Crystal record: Y6AgAuZn4 (I4/mmm)

Y6AgAuZn4 was built from Y3AgZn2 (P4/mmm) by replacing 50% of the Ag by Au in an ordered pattern.

How was it computed?
VASP relaxed the cell in r2SCAN, with PBE PAW potentials (Zn, Y_sv, Ag, Au), a 450 eV cutoff, Gaussian smearing of 0.1 eV. A copy was also relaxed with PBEsol (VASP), the machine-learned potential PET-MAD-S 1.6 and OFR2 (VASP).

Computing times, on virtual CPUs of a shared Intel Xeon server
Method | k-points | One run
r2SCAN (VASP) | 6×6×6 | 4.3 min on 8 CPUs
PBEsol (VASP) | 6×6×6 | 2.2 min on 4 CPUs
OFR2 (VASP) | 6×6×6 | 2.6 min on 8 CPUs
r2SCAN+rVV10 (VASP) | 6×6×6 | 5.5 min on 16 CPUs
PET-MAD-S 1.6 | n/a | under 1 s on 1 CPU
One run is the wall time to compute the 12-atom cell from scratch, at fixed geometry with those k-points, plus any analysis of its bands, orbitals and charges, which differs between methods.

Optical values are for the mean permittivity over polarisations, from direct transitions, broadened by 0.1 eV or more, and lack excitons, local fields and phonons. They have a k-mesh of their own (8×8×8), which can leave them a few per cent off. Free electrons have Gaussian fillings of 0.2 eV here, and an assumed damping of 0.1 eV. In tests on known metals, the reflectance of orange or red light was typically 5 points off, but up to 30 in coloured ones such as copper and gold. In tests on known crystals, the index and extinction at 193 nm were typically 0.1 off, and at times 0.6. OFR2 is an orbital-free form of r2SCAN, made for metals, which takes the density's Laplacian in place of the kinetic energy density. The density of states is a broadened average over interpolated bands, and can be 20% or more from the value at the Fermi level itself.

Where are the atoms?
The crystal is tetragonal (I4/mmm). Its primitive cell in POSCAR format:
Y6AgAuZn4
1.0
-3.5775 3.5775 0
-3.5775 -3.5775 0
3.5775 0 10.7035
Zn Y Au Ag
4 6 1 1
Direct
0.0803 0.5803 0.1607
0.5816 0.0816 0.1632
0.4197 0.9197 0.8393
0.9184 0.4184 0.8368
0 0 0
0.5 0.5 0
0.1655 0.1655 0.3309
0.6655 0.6655 0.3309
0.3345 0.3345 0.6691
0.8345 0.8345 0.6691
0.25 0.75 0.5
0.75 0.25 0.5

What does the calculation predict?
Property | r2SCAN | PBEsol | PET-MAD-S 1.6 | OFR2
Formation energy (eV/atom) | −0.495 | −0.449 | −0.484 | −0.457
Volume per atom (Å³) | 22.83 | 22.00 | 22.91 | 22.21
Reflectance at 589 nm (%) | 52.2 | 56.6 | n/a | n/a
Refractive index at 589 nm | 2.71 | 2.37 | n/a | n/a
Extinction coefficient at 193 nm | 1.82 | 2.09 | n/a | n/a
Bulk modulus (GPa) | n/a | n/a | 68 | n/a
Density of states within 0.4 eV of E_F (states/eV per atom) | 0.68 | 0.82 | n/a | 0.75

It has no band gap in r2SCAN.

What is known of its stability?
At 0 K, PET-MAD-S 1.6 finds no imaginary vibration in a supercell of 48 atoms.